Relaxed structures: Rb3KAg2Sb2

In Rb3KAg2Sb2, one Sb atom in 8 (site 2 of 2) was replaced by Ge or Te. All runs used one cell of 32 atoms, in which the atoms and the lattice relaxed.

Ge substituting for Sb (site 2 of 2) in Rb3KAg2Sb2 (Pm), 1 in 8, spin-polarized, relaxed in r2SCAN:
32
Lattice="4.9906 -6.4567 6.8167 -4.9906 -6.4567 -6.8167 8.4398 0 -6.7674" pbc="T T T"
Sb 4.019 -6.494 -9.792
Ag 5.255 -8.097 -8.012
Ag 5.257 -4.882 -8.014
Rb 1.801 -6.464 -6.769
Rb -4.926 -6.445 -6.814
Sb 6.449 -9.685 -6.186
Sb 6.413 -3.228 -6.219
K 9.871 -3.228 -4.725
K 3.136 -9.685 -4.619
K 9.892 -9.685 -4.626
K 3.145 -3.228 -4.596
Rb -1.078 -6.485 -4.548
Rb 5.604 -6.46 -4.5
Sb 2.304 -6.453 -2.951
Sb 9.009 -6.419 -2.975
Rb 0.268 -9.685 -2.427
Rb 6.995 -9.685 -2.37
Rb 0.278 -3.228 -2.397
Rb 6.909 -3.228 -2.374
Ag 3.549 -11.302 -1.189
Ag 3.549 -8.068 -1.189
Ag 10.248 -8.032 -1.197
Ag 10.245 -4.816 -1.195
Ag 3.538 -4.807 -1.135
Ag 3.538 -1.65 -1.135
Rb 0.064 -6.468 0.003
Rb 6.791 -6.449 0.048
Ge 4.693 -3.228 0.501
Sb 4.747 -9.685 0.611
Rb 10.594 -6.453 2.317
Rb 3.912 -6.429 2.268
Sb 7.295 -6.46 3.865

Ge substituting for Sb (site 2 of 2) in Rb3KAg2Sb2 (Pm), 1 in 8, spin-polarized, relaxed in PBEsol:
32
Lattice="4.9488 -6.3602 6.6975 -4.9488 -6.3602 -6.6975 8.3885 0 -6.6634" pbc="T T T"
Sb 3.981 -6.397 -9.642
Ag 5.227 -7.977 -7.886
Ag 5.225 -4.81 -7.886
Rb -4.893 -6.351 -6.702
Rb 1.786 -6.375 -6.66
Sb 6.434 -9.54 -6.083
Sb 6.388 -3.18 -6.115
K 9.824 -3.18 -4.67
K 3.144 -9.54 -4.562
K 9.849 -9.54 -4.569
Rb -1.086 -6.388 -4.456
K 3.148 -3.18 -4.536
Rb 5.55 -6.366 -4.422
Sb 2.278 -6.358 -2.913
Sb 8.93 -6.323 -2.945
Rb 0.287 -9.54 -2.382
Rb 6.958 -9.54 -2.326
Rb 0.291 -3.18 -2.348
Rb 6.877 -3.18 -2.349
Ag 3.527 -11.134 -1.169
Ag 3.527 -7.947 -1.169
Ag 10.174 -7.911 -1.188
Ag 10.176 -4.744 -1.189
Ag 3.5 -4.741 -1.109
Ag 3.5 -1.619 -1.109
Rb 0.056 -6.369 -0.005
Rb 6.735 -6.345 0.037
Ge 4.684 -3.18 0.481
Sb 4.731 -9.54 0.611
Rb 3.863 -6.332 2.241
Rb 10.499 -6.354 2.275
Sb 7.227 -6.362 3.784

Te substituting for Sb (site 2 of 2) in Rb3KAg2Sb2 (Pm), 1 in 8, spin-polarized, relaxed in r2SCAN:
32
Lattice="4.9716 -6.466 6.8891 -4.9716 -6.466 -6.8891 8.4416 0 -6.8679" pbc="T T T"
Sb 4.039 -6.515 -9.922
Ag 5.264 -8.095 -8.098
Ag 5.269 -4.919 -8.115
Rb -4.908 -6.464 -6.881
Rb 1.86 -6.456 -6.87
Sb 6.433 -9.699 -6.26
Sb 6.405 -3.233 -6.335
K 9.852 -9.699 -4.7
K 3.124 -3.233 -4.733
K 9.84 -3.233 -4.73
K 3.225 -9.699 -4.614
Rb -1.072 -6.455 -4.584
Rb 5.618 -6.451 -4.581
Rb 5.618 -0.015 -4.581
Sb 2.327 -6.478 -2.961
Sb 9.011 -6.417 -3.033
Rb 0.182 -3.233 -2.475
Rb 6.978 -9.699 -2.412
Rb 6.913 -3.233 -2.439
Rb 0.249 -9.699 -2.346
Ag 3.471 -4.661 -1.358
Ag 3.471 -1.805 -1.358
Ag 3.537 -11.267 -1.215
Ag 3.537 -8.131 -1.215
Ag 10.24 -8.013 -1.226
Ag 10.235 -4.837 -1.208
Rb 0.064 -6.468 0.008
Rb 6.831 -6.476 0.019
Sb 4.744 -9.699 0.621
Te 4.814 -3.233 0.687
Rb 3.9 -6.477 2.305
Sb 7.299 -6.454 3.928

Te substituting for Sb (site 2 of 2) in Rb3KAg2Sb2 (Pm), 1 in 8, spin-polarized, relaxed in PBEsol:
32
Lattice="4.9143 -6.3592 6.7739 -4.9143 -6.3592 -6.7739 8.3834 0 -6.7814" pbc="T T T"
Sb 4.007 -6.403 -9.788
Ag 5.235 -7.967 -7.993
Ag 5.236 -4.823 -8.008
Rb -4.854 -6.36 -6.774
Rb 1.861 -6.345 -6.776
Sb 6.41 -9.539 -6.168
Sb 6.383 -3.18 -6.235
K 9.79 -9.539 -4.651
K 3.125 -3.18 -4.677
K 9.777 -3.18 -4.672
K 3.227 -9.539 -4.554
Rb -1.075 -6.346 -4.5
Rb 5.565 -6.345 -4.522
Rb 5.565 -0.014 -4.522
Sb 8.921 -6.315 -3.014
Sb 2.292 -6.352 -2.946
Rb 6.919 -9.539 -2.391
Rb 0.191 -3.18 -2.428
Rb 6.867 -3.18 -2.414
Rb 0.269 -9.539 -2.298
Ag 3.46 -4.618 -1.314
Ag 3.46 -1.742 -1.314
Ag 3.514 -11.121 -1.2
Ag 3.514 -7.957 -1.2
Ag 10.15 -7.895 -1.234
Ag 10.149 -4.751 -1.219
Rb 0.06 -6.358 0
Rb 6.775 -6.373 -0.002
Sb 4.702 -9.539 0.597
Te 4.765 -3.18 0.652
Rb 3.839 -6.372 2.274
Sb 7.206 -6.367 3.828
